Relaxed structures: In3NPSb

One point defect at a time was put into In3NPSb: N vacancy; P vacancy; P-on-Sb antisite. The perfect cell has 24 atoms. Its lattice was held, and the atoms relaxed.

A neutral N vacancy in In3NPSb (P3m1), 24-atom cell, relaxed in PBEsol (VASP):
{"group": "P3m1", "cell": {"a": 8.068, "c": 10.408}, "sites": [["In", "1a", 0, 0, 0.8355], ["In", "1b", "1/3", "2/3", 0.6902], ["In", "1c", "2/3", "1/3", 0.3562], ["In", "3d", 0.0212, 0.5106, 0.9546], ["In", "3d", 0.1645, 0.3289, 0.3557], ["In", "3d", 0.3665, 0.1833, 0.7002], ["N", "3d", 0.0006, 0.5003, 0.7479], ["P", "1b", "1/3", "2/3", 0.4382], ["P", "3d", 0.3345, 0.1672, 0.45], ["Sb", "1c", "2/3", "1/3", 0.0831], ["Sb", "3d", 0.1345, 0.2689, 0.078]]}

A neutral P vacancy in In3NPSb (P3m1), 24-atom cell, relaxed in PBEsol (VASP):
{"group": "P3m1", "cell": {"a": 8.068, "c": 10.408}, "sites": [["In", "1a", 0, 0, 0.6708], ["In", "1b", "1/3", "2/3", 0.3692], ["In", "1c", "2/3", "1/3", 0.9353], ["In", "3d", 0.0068, 0.5034, 0.6821], ["In", "3d", 0.1645, 0.3289, 0.9394], ["In", "3d", 0.2761, 0.1381, 0.372], ["N", "1c", "2/3", "1/3", 0.7328], ["N", "3d", 0.1716, 0.3433, 0.7352], ["P", "3d", 0.5057, 0.0114, 0.4356], ["Sb", "1b", "1/3", "2/3", 0.0883], ["Sb", "3d", 0.3375, 0.1687, 0.0895]]}

A neutral P-on-Sb antisite in In3NPSb (P3m1), 24-atom cell, relaxed in PBEsol (VASP):
{"group": "P3m1", "cell": {"a": 8.068, "c": 10.408}, "sites": [["In", "1a", 0, 0, 0.3223], ["In", "1b", "1/3", "2/3", 0.9383], ["In", "1c", "2/3", "1/3", 0.6977], ["In", "3d", 0.0019, 0.501, 0.3579], ["In", "3d", 0.1636, 0.3272, 0.688], ["In", "3d", 0.3166, 0.1583, 0.9525], ["N", "1b", "1/3", "2/3", 0.7331], ["N", "3d", 0.3289, 0.1644, 0.7453], ["P", "1a", 0, 0, 0.0689], ["P", "1c", "2/3", "1/3", 0.4464], ["P", "3d", 0.1609, 0.3217, 0.4366], ["Sb", "3d", 0.001, 0.5005, 0.0842]]}
